Relaxed structures: La2Pt4Al3Sn

One point defect at a time was put into La2Pt4Al3Sn: La-on-Al antisite (4-fold site); Pt vacancy (site 1 of 3). The perfect cell has 30 atoms. Its lattice was held, and the atoms relaxed.

La2Pt4Al3Sn (P-4m2), relaxed in BEEF-vdW (VASP):
{"group": "P-4m2", "cell": {"a": 4.458, "c": 10.471}, "sites": [["Al", "1c", 0.5, 0.5, 0.5], ["Al", "2g", 0, 0.5, 0.1186], ["La", "2g", 0, 0.5, 0.7549], ["Pt", "1a", 0, 0, 0], ["Pt", "1b", 0.5, 0.5, 0], ["Pt", "2g", 0, 0.5, 0.3559], ["Sn", "1d", 0, 0, 0.5]]}

A neutral La-on-Al antisite (4-fold site) in La2Pt4Al3Sn (P-4m2), 30-atom cell, relaxed in r2SCAN (our DFT code):
{"group": "C222", "cell": {"a": 6.224, "b": 18.673, "c": 10.45}, "sites": [["Al", "4h", 0, 0.172, 0.5], ["Al", "4k", 0.25, 0.25, 0.1128], ["Al", "8l", 0.2445, 0.4184, 0.8822], ["La", "2c", 0, 0.5, 0.5], ["La", "4k", 0.25, 0.25, 0.7611], ["La", "8l", 0.241, 0.0868, 0.2378], ["Pt", "2a", 0, 0, 0], ["Pt", "2b", 0, 0.5, 0], ["Pt", "4g", 0, 0.1633, 0], ["Pt", "4g", 0, 0.3338, 0], ["Pt", "4k", 0.25, 0.25, 0.3492], ["Pt", "8l", 0.2264, 0.0932, 0.65], ["Sn", "2d", 0, 0, 0.5], ["Sn", "4h", 0, 0.3289, 0.5]]}

A neutral La-on-Al antisite (4-fold site) in La2Pt4Al3Sn (P-4m2), 30-atom cell, relaxed in PBEsol (our DFT code):
{"group": "C222", "cell": {"a": 6.169, "b": 18.507, "c": 10.421}, "sites": [["Al", "4h", 0, 0.1717, 0.5], ["Al", "4k", 0.25, 0.25, 0.1146], ["Al", "8l", 0.2449, 0.4183, 0.8813], ["La", "2c", 0, 0.5, 0.5], ["La", "4k", 0.25, 0.25, 0.7606], ["La", "8l", 0.2418, 0.0864, 0.238], ["Pt", "2a", 0, 0, 0], ["Pt", "2b", 0, 0.5, 0], ["Pt", "4g", 0, 0.1638, 0], ["Pt", "4g", 0, 0.3337, 0], ["Pt", "4k", 0.25, 0.25, 0.3496], ["Pt", "8l", 0.2272, 0.0929, 0.6497], ["Sn", "2d", 0, 0, 0.5], ["Sn", "4h", 0, 0.3293, 0.5]]}

A neutral La-on-Al antisite (4-fold site) in La2Pt4Al3Sn (P-4m2), 30-atom cell, relaxed in BEEF-vdW (VASP):
{"group": "C222", "cell": {"a": 6.304, "b": 18.912, "c": 10.471}, "sites": [["Al", "4h", 0, 0.1725, 0.5], ["Al", "4k", 0.25, 0.25, 0.1112], ["Al", "8l", 0.2449, 0.4187, 0.8826], ["La", "2c", 0, 0.5, 0.5], ["La", "4k", 0.25, 0.25, 0.7614], ["La", "8l", 0.241, 0.0871, 0.2378], ["Pt", "2a", 0, 0, 0], ["Pt", "2b", 0, 0.5, 0], ["Pt", "4g", 0, 0.1633, 0], ["Pt", "4g", 0, 0.3343, 0], ["Pt", "4k", 0.25, 0.25, 0.3474], ["Pt", "8l", 0.2254, 0.0937, 0.6508], ["Sn", "2d", 0, 0, 0.5], ["Sn", "4h", 0, 0.3292, 0.5]]}

A neutral Pt vacancy (site 1 of 3) in La2Pt4Al3Sn (P-4m2), 30-atom cell, relaxed in r2SCAN (our DFT code):
{"group": "C222", "cell": {"a": 6.224, "b": 18.673, "c": 10.45}, "sites": [["Al", "2c", 0, 0.5, 0.5], ["Al", "4h", 0, 0.1641, 0.5], ["Al", "4k", 0.25, 0.25, 0.1263], ["Al", "8l", 0.2374, 0.0838, 0.8934], ["La", "4k", 0.25, 0.25, 0.7504], ["La", "8l", 0.2429, 0.4167, 0.2405], ["Pt", "2b", 0, 0.5, 0], ["Pt", "4g", 0, 0.1727, 0], ["Pt", "4g", 0, 0.3326, 0], ["Pt", "4k", 0.25, 0.25, 0.3642], ["Pt", "8l", 0.2464, 0.0815, 0.6521], ["Sn", "2d", 0, 0, 0.5], ["Sn", "4h", 0, 0.3375, 0.5]]}

A neutral Pt vacancy (site 1 of 3) in La2Pt4Al3Sn (P-4m2), 30-atom cell, relaxed in PBEsol (our DFT code):
{"group": "C222", "cell": {"a": 6.169, "b": 18.507, "c": 10.421}, "sites": [["Al", "2c", 0, 0.5, 0.5], ["Al", "4h", 0, 0.164, 0.5], ["Al", "4k", 0.25, 0.25, 0.1277], ["Al", "8l", 0.228, 0.0818, 0.895], ["La", "4k", 0.25, 0.25, 0.7519], ["La", "8l", 0.2382, 0.4164, 0.2405], ["Pt", "2b", 0, 0.5, 0], ["Pt", "4g", 0, 0.1746, 0], ["Pt", "4g", 0, 0.3345, 0], ["Pt", "4k", 0.25, 0.25, 0.3642], ["Pt", "8l", 0.246, 0.0815, 0.6535], ["Sn", "2d", 0, 0, 0.5], ["Sn", "4h", 0, 0.3377, 0.5]]}

A neutral Pt vacancy (site 1 of 3) in La2Pt4Al3Sn (P-4m2), 30-atom cell, relaxed in BEEF-vdW (VASP):
{"group": "C222", "cell": {"a": 6.304, "b": 18.912, "c": 10.471}, "sites": [["Al", "2c", 0, 0.5, 0.5], ["Al", "4h", 0, 0.1644, 0.5], ["Al", "4k", 0.25, 0.25, 0.1247], ["Al", "8l", 0.2313, 0.0813, 0.8956], ["La", "4k", 0.25, 0.25, 0.7521], ["La", "8l", 0.2421, 0.4165, 0.2411], ["Pt", "2b", 0, 0.5, 0], ["Pt", "4g", 0, 0.1724, 0], ["Pt", "4g", 0, 0.334, 0], ["Pt", "4k", 0.25, 0.25, 0.3622], ["Pt", "8l", 0.2462, 0.0817, 0.6544], ["Sn", "2d", 0, 0, 0.5], ["Sn", "4h", 0, 0.3375, 0.5]]}
